Monoclinic SnPI from first principles

The starting structure is that of SnS2 (Fd-3m), with S replaced by equal parts of P and I in one ordered arrangement.

PBEsol: plane-wave DFT (our DFT code), gave the structure
HSE06@PBE: hybrid DFT (GPAW), at the PBEsol geometry
PET-MAD-S 1.6+D3(BJ): machine-learned potential, relaxed for itself

Computing times, on virtual CPUs of a shared Intel Xeon (Granite Rapids) server
Method | k-points | One run
PBEsol (our DFT code) | 4×4×4 | 3.3 min on 1 CPU
r2SCAN (our DFT code) | 4×4×4 | 2.3 min on 2 CPUs
HSE06@PBE (GPAW) | 3×3×2 | not given
PET-MAD-S 1.6+D3(BJ) | n/a | under 1 s on 1 CPU
One run is the wall time to compute the 12-atom cell from scratch, at fixed geometry with those k-points, plus any analysis of its bands, orbitals and charges, which differs between methods.

Spin-orbit coupling is left out of the properties listed below, though the crystal holds I. The formation energy's elemental references include the I2 molecule and orthorhombic P.

The crystal is monoclinic (Cm). Its primitive cell in extended XYZ format, in Å:
12
Lattice="3.8812 -5.0522 -5.1346 -3.8812 -5.0522 -5.1346 0 9.1188 -0.0002" pbc="T T T"
P 0 -2.289 -6.244
P -1.923 3.971 -4.065
P 0 6.143 -1.439
P 1.923 3.971 -4.065
Sn 0 -3.435 -3.996
Sn -1.996 -0.716 -6.623
Sn 0 2.261 -3.957
Sn 1.996 -0.716 -6.623
I 0 1.655 -6.893
I 1.936 0.151 -3.432
I -1.936 0.151 -3.432
I 0 2.16 -0.578

Band gap (eV): PBEsol gives 0.41, HSE06@PBE gives 0.96
Formation energy (eV/atom): PBEsol gives −0.084, PET-MAD-S 1.6+D3(BJ) gives −0.092
Volume per atom (Å³): PBEsol gives 30.29, PET-MAD-S 1.6+D3(BJ) gives 30.76
Bulk modulus (GPa): PBEsol gives 24, PET-MAD-S 1.6+D3(BJ) gives 26
Harmonic-mean electron mass (m_e): PBEsol gives 0.225
Harmonic-mean hole mass (m_e): PBEsol gives 0.60

In PBEsol the gap is indirect; the valence edge is mainly P p and I p.

At 0 K, PBEsol finds no imaginary vibration at the zone centre.